Relaxed structures: CaCO3

In CaCO3, a fraction x of the Ca atoms was replaced by Zn. Every composition used one cell of 10 atoms with 2 of these sites, and the atoms and the lattice relaxed.

CaCO3 (R-3c), relaxed in PBE (SIESTA):
{"group": "R-3c", "cell": {"a": 5.03, "c": 17.309}, "sites": [["C", "6a", 0, 0, 0.25], ["Ca", "6b", 0, 0, 0], ["O", "18e", 0, 0.2598, 0.75]]}

ZnCO3 (R-3c), relaxed in PBE (SIESTA):
{"group": "R-3c", "cell": {"a": 4.717, "c": 15.146}, "sites": [["C", "6a", 0, 0, 0.25], ["O", "18e", 0, 0.2769, 0.75], ["Zn", "6b", 0, 0, 0]]}
